Y2S2Se (C2)

Y2S2Se was built from Bi2S2Se (Pnnm) by replacing Bi by Y, then rearranging the S and Se atoms into a pattern of space group C2.

VASP relaxed the cell in HSE06, with PBE PAW potentials (S, Se, Y_sv), a 450 eV cutoff, Gaussian smearing of 0.02 eV, 25% exact exchange screened at 0.2 1/Å, and energies, forces and stresses corrected to twice the k-points along each axis by r2SCAN's change. A copy was also relaxed with r2SCAN (VASP) and the machine-learned potential MACE-MPA-0+D3(BJ).

Computing times, on virtual CPUs of a shared Intel Xeon server
Method | k-points | One run
HSE06 (VASP) | 3×3×3 | 17 min on 16 CPUs
r2SCAN (VASP) | 4×4×4 | 4.2 min on 2 CPUs
HSE03 (VASP) | 2×3×3 | 6 min on 8 CPUs
MACE-MPA-0+D3(BJ) | n/a | under 1 s on 1 CPU
One run is the wall time to compute the 10-atom cell from scratch, at fixed geometry with those k-points, plus any analysis of its bands, orbitals and charges, which differs between methods. Semilocal runs correct the energies, forces and stresses of HSE06 (VASP) for a coarse k-mesh, and a single run's time leaves them out.

The formation energy's elemental references include the S8 molecule. The HSE06 k-mesh is coarse, which can put its gap about 0.05 eV off.

The crystal is monoclinic (C2). Its primitive cell in POSCAR format:
Y2S2Se
1.0
-5.4438 0 3.9874
-5.4422 0 -3.9851
2.7211 -6.2755 1.9926
S Se Y
4 2 4
Direct
0 0.3076 0.6152
0.5 0.805 0.6101
0.5 0.1983 0.3966
0 0.9999 0.9999
0 0.6822 0.3644
0.5 0.5007 0.0014
0.7475 0.3984 0.3196
0.2525 0.9212 0.3196
0.753 0.0882 0.6865
0.247 0.5983 0.6865

Property | HSE06 | r2SCAN | MACE-MPA-0+D3(BJ)
Band gap (eV) | 2.54 | 2.04 | n/a
Formation energy (eV/atom) | −2.270 | −2.344 | −2.099
Volume per atom (Å³) | 27.23 | 27.34 | 26.32
Bulk modulus (GPa) | n/a | n/a | 45
Harmonic-mean electron mass (m_e) | n/a | 0.478 | n/a
Harmonic-mean hole mass (m_e) | n/a | 0.52 | n/a

In HSE06 the gap is indirect; the valence edge is mainly Se p and S p.

At 0 K, MACE-MPA-0+D3(BJ) finds no imaginary vibration in a supercell of 80 atoms. In HSE06 another ordering, of space group Immm, lies 19 meV/atom lower.